Relaxed structures: MoS2

In strained MoS2, one S atom in 16 was replaced by P, As or Br. All runs used one cell of 24 atoms, in which the atoms and the lattice normal to the strained plane relaxed.

P substituting for S in MoS2 (P63/mmc), under +0.75% of biaxial strain in the (0001) plane, 1 in 16, relaxed in PBE+D3(BJ):
{"group": "P3m1", "cell": {"a": 6.346, "c": 11.842}, "sites": [["Mo", "1a", 0, 0, 0.2515], ["Mo", "1c", "2/3", "1/3", 0.747], ["Mo", "3d", 0.0002, 0.5001, 0.2527], ["Mo", "3d", 0.1668, 0.3335, 0.7478], ["P", "1a", 0, 0, 0.6154], ["S", "1a", 0, 0, 0.8785], ["S", "1c", "2/3", "1/3", 0.1213], ["S", "1c", "2/3", "1/3", 0.3835], ["S", "3d", 0.0008, 0.5004, 0.6172], ["S", "3d", 0.1654, 0.3308, 0.3837], ["S", "3d", 0.1671, 0.3342, 0.1207], ["S", "3d", 0.5015, 0.003, 0.8789]]}

As substituting for S in MoS2 (P63/mmc), under +0.75% of biaxial strain in the (0001) plane, 1 in 16, relaxed in PBE+D3(BJ):
{"group": "P3m1", "cell": {"a": 6.346, "c": 11.906}, "sites": [["As", "1a", 0, 0, 0.605], ["Mo", "1a", 0, 0, 0.251], ["Mo", "1c", "2/3", "1/3", 0.7487], ["Mo", "3d", 0.0001, 0.5, 0.2519], ["Mo", "3d", 0.1679, 0.3358, 0.7499], ["S", "1a", 0, 0, 0.8778], ["S", "1c", "2/3", "1/3", 0.1211], ["S", "1c", "2/3", "1/3", 0.3823], ["S", "3d", 0.0005, 0.5003, 0.6198], ["S", "3d", 0.1658, 0.3317, 0.3821], ["S", "3d", 0.167, 0.3339, 0.1206], ["S", "3d", 0.5015, 0.003, 0.8803]]}

Br substituting for S in MoS2 (P63/mmc), under +0.75% of biaxial strain in the (0001) plane, 1 in 16, relaxed in PBE+D3(BJ):
{"group": "P3m1", "cell": {"a": 6.346, "c": 12.157}, "sites": [["Br", "1a", 0, 0, 0.6012], ["Mo", "1a", 0, 0, 0.2489], ["Mo", "1c", "2/3", "1/3", 0.7538], ["Mo", "3d", 0.1695, 0.339, 0.7537], ["Mo", "3d", 0.5002, 0.0004, 0.2484], ["S", "1a", 0, 0, 0.8785], ["S", "1c", "2/3", "1/3", 0.12], ["S", "1c", "2/3", "1/3", 0.3772], ["S", "3d", 0.0023, 0.5011, 0.8825], ["S", "3d", 0.1664, 0.3329, 0.1203], ["S", "3d", 0.1672, 0.3345, 0.3767], ["S", "3d", 0.5004, 0.0009, 0.6251]]}
